Pd3CuAg2O6 (P2/m)

Pd3CuAg2O6 was modelled from PdAgO2 (Pmmm) by replacing 33.3% of the Ag by Au in an ordered pattern, then replacing Au by Cu.

r2SCAN: meta-GGA DFT (our DFT code), gave the structure
HSE06: hybrid DFT (our DFT code), relaxed for itself
PBEsol: plane-wave DFT (our DFT code), relaxed for itself

Computing times, on virtual CPUs of a shared AMD EPYC server
Method | k-points | One run
r2SCAN (our DFT code) | 7×6×4 | 78 s on 1 CPU
PBEsol (our DFT code) | 7×6×4 | 44 s on 1 CPU
r2SCAN (our DFT code, second run) | 7×6×4 | 64 s on 1 CPU
rMS-RPBEl (VASP) | 7×6×4 | not given
HSE06 (our DFT code) | 7×6×4 | 72 s on 6 CPUs
HISS (our DFT code) | 7×6×4 | 62 s on 6 CPUs
One run is the wall time to compute the 12-atom cell from scratch, at fixed geometry with those k-points, plus any analysis of its bands, orbitals and charges, which differs between methods.

HSE06 tends to make a metal's bands too wide and its moments too large, so a GGA is often nearer to measurement. The density of states is a broadened average over interpolated bands, and can be 20% or more from the value at the Fermi level itself.

The crystal is monoclinic (P2/m). Its primitive cell in POSCAR format:
Pd3CuAg2O6
1.0
2.9616 3.227 0
0 0 -5.3243
-6.0052 3.2983 0
O Pd Cu Ag
6 3 1 2
Direct
0.7109 0.7549 0.8561
0 0.7472 0.5
0.2891 0.7549 0.1439
0.7109 0.2451 0.8561
0 0.2528 0.5
0.2891 0.2451 0.1439
0.5 0.5 0
0.8638 0.5 0.6814
0.1362 0.5 0.3186
0 0 0
0.3521 0 0.6729
0.6479 0 0.3271

Property | r2SCAN | HSE06 | PBEsol
Formation energy (eV/atom) | −0.483 | −0.307 | −0.402
Volume per atom (Å³) | 12.93 | 12.94 | 12.72
Bulk modulus (GPa) | n/a | 146 | 151
Density of states within 0.4 eV of E_F (states/eV per atom) | 0.40 | 0.24 | 0.43
Shear modulus (GPa) | n/a | 30 | 24
Debye temperature from elasticity (K) | n/a | 287 | 261

It has no band gap in r2SCAN, and the states at the Fermi level are mainly O p and Pd d. It has none in HSE06 or HISS either. Local-orbital LDA in the program SIESTA disagrees on the formation energy, giving −0.681 eV/atom.

At 0 K, r2SCAN finds no imaginary vibration at the zone centre, though the hybrid HISS in our DFT code finds it unstable, with imaginary vibration at the zone centre (down to 99i cm⁻¹).